Relaxed structures: Zr2Ir3In2

In Zr2Ir3In2, every Ir atom was replaced by Cu, Pt or Au. Each began in the structure of Zr2Ir3In2, and the atoms and the lattice relaxed within its symmetry.

Zr2Ir3In2 (R-3m), relaxed in BEEF-vdW (VASP):
{"group": "R-3m", "cell": {"a": 4.639, "c": 22.176}, "sites": [["In", "6c", 0, 0, 0.1299], ["Ir", "3a", 0, 0, 0], ["Ir", "6c", 0, 0, 0.2577], ["Zr", "6c", 0, 0, 0.3815]]}

Zr2Cu3In2 (R-3m), relaxed in PBEsol (our DFT code):
{"group": "R-3m", "cell": {"a": 4.437, "c": 22.22}, "sites": [["Cu", "3a", 0, 0, 0], ["Cu", "6c", 0, 0, 0.2537], ["In", "6c", 0, 0, 0.1302], ["Zr", "6c", 0, 0, 0.3813]]}

Zr2Cu3In2 (R-3m), relaxed in BEEF-vdW (VASP):
{"group": "R-3m", "cell": {"a": 4.535, "c": 22.766}, "sites": [["Cu", "3a", 0, 0, 0], ["Cu", "6c", 0, 0, 0.2544], ["In", "6c", 0, 0, 0.1297], ["Zr", "6c", 0, 0, 0.3804]]}

Zr2Cu3In2 (R-3m), relaxed in HSE06 (our DFT code):
{"group": "R-3m", "cell": {"a": 4.492, "c": 22.391}, "sites": [["Cu", "3a", 0, 0, 0], ["Cu", "6c", 0, 0, 0.2539], ["In", "6c", 0, 0, 0.1308], ["Zr", "6c", 0, 0, 0.3816]]}

Zr2Pt3In2 (R-3m), unstable to distortion according to a learned potential, relaxed in PBEsol (our DFT code):
{"group": "R-3m", "cell": {"a": 4.634, "c": 22.221}, "sites": [["In", "6c", 0, 0, 0.1312], ["Pt", "3a", 0, 0, 0], ["Pt", "6c", 0, 0, 0.259], ["Zr", "6c", 0, 0, 0.3818]]}

Zr2Pt3In2 (R-3m), unstable to distortion according to a learned potential, relaxed in BEEF-vdW (VASP):
{"group": "R-3m", "cell": {"a": 4.704, "c": 22.913}, "sites": [["In", "6c", 0, 0, 0.1311], ["Pt", "3a", 0, 0, 0], ["Pt", "6c", 0, 0, 0.2601], ["Zr", "6c", 0, 0, 0.3806]]}

Zr2Pt3In2 (R-3m), unstable to distortion according to a learned potential, relaxed in HSE06 (our DFT code):
{"group": "R-3m", "cell": {"a": 4.66, "c": 22.279}, "sites": [["In", "6c", 0, 0, 0.1317], ["Pt", "3a", 0, 0, 0], ["Pt", "6c", 0, 0, 0.2587], ["Zr", "6c", 0, 0, 0.3813]]}

Zr2Au3In2 (R-3m), unstable to distortion according to a learned potential, relaxed in PBEsol (our DFT code):
{"group": "R-3m", "cell": {"a": 4.6, "c": 24.11}, "sites": [["Au", "3a", 0, 0, 0], ["Au", "6c", 0, 0, 0.2486], ["In", "6c", 0, 0, 0.1299], ["Zr", "6c", 0, 0, 0.3795]]}

Zr2Au3In2 (R-3m), unstable to distortion according to a learned potential, relaxed in BEEF-vdW (VASP):
{"group": "R-3m", "cell": {"a": 4.7, "c": 24.755}, "sites": [["Au", "3a", 0, 0, 0], ["Au", "6c", 0, 0, 0.2499], ["In", "6c", 0, 0, 0.13], ["Zr", "6c", 0, 0, 0.3782]]}

Zr2Au3In2 (R-3m), unstable to distortion according to a learned potential, relaxed in r2SCAN+SOC (our DFT code):
{"group": "R-3m", "cell": {"a": 4.576, "c": 24.869}, "sites": [["Au", "3a", 0, 0, 0], ["Au", "6c", 0, 0, 0.2454], ["In", "6c", 0, 0, 0.1304], ["Zr", "6c", 0, 0, 0.3791]]}

Zr2Au3In2 (R-3m), unstable to distortion according to a learned potential, relaxed in HSE06 (our DFT code):
{"group": "R-3m", "cell": {"a": 4.623, "c": 24.395}, "sites": [["Au", "3a", 0, 0, 0], ["Au", "6c", 0, 0, 0.2484], ["In", "6c", 0, 0, 0.1307], ["Zr", "6c", 0, 0, 0.3798]]}

Zr2Cu3In2 (R-3m), held on the lattice of Zr2Ir3In2, relaxed in r2SCAN (our DFT code):
{"group": "R-3m", "cell": {"a": 4.608, "c": 21.805}, "sites": [["Cu", "3a", 0, 0, 0], ["Cu", "6c", 0, 0, 0.2564], ["In", "6c", 0, 0, 0.1299], ["Zr", "6c", 0, 0, 0.3825]]}

Zr2Cu3In2 (R-3m), held on the lattice of Zr2Ir3In2, relaxed in PBEsol (our DFT code):
{"group": "R-3m", "cell": {"a": 4.577, "c": 21.702}, "sites": [["Cu", "3a", 0, 0, 0], ["Cu", "6c", 0, 0, 0.2568], ["In", "6c", 0, 0, 0.1297], ["Zr", "6c", 0, 0, 0.3827]]}

Zr2Cu3In2 (R-3m), held on the lattice of Zr2Ir3In2, relaxed in BEEF-vdW (VASP):
{"group": "R-3m", "cell": {"a": 4.64, "c": 22.174}, "sites": [["Cu", "3a", 0, 0, 0], ["Cu", "6c", 0, 0, 0.2568], ["In", "6c", 0, 0, 0.1294], ["Zr", "6c", 0, 0, 0.3819]]}

Zr2Cu3In2 (R-3m), held on the lattice of Zr2Ir3In2, relaxed in HSE06 (our DFT code):
{"group": "R-3m", "cell": {"a": 4.595, "c": 21.714}, "sites": [["Cu", "3a", 0, 0, 0], ["Cu", "6c", 0, 0, 0.2569], ["In", "6c", 0, 0, 0.1305], ["Zr", "6c", 0, 0, 0.3835]]}
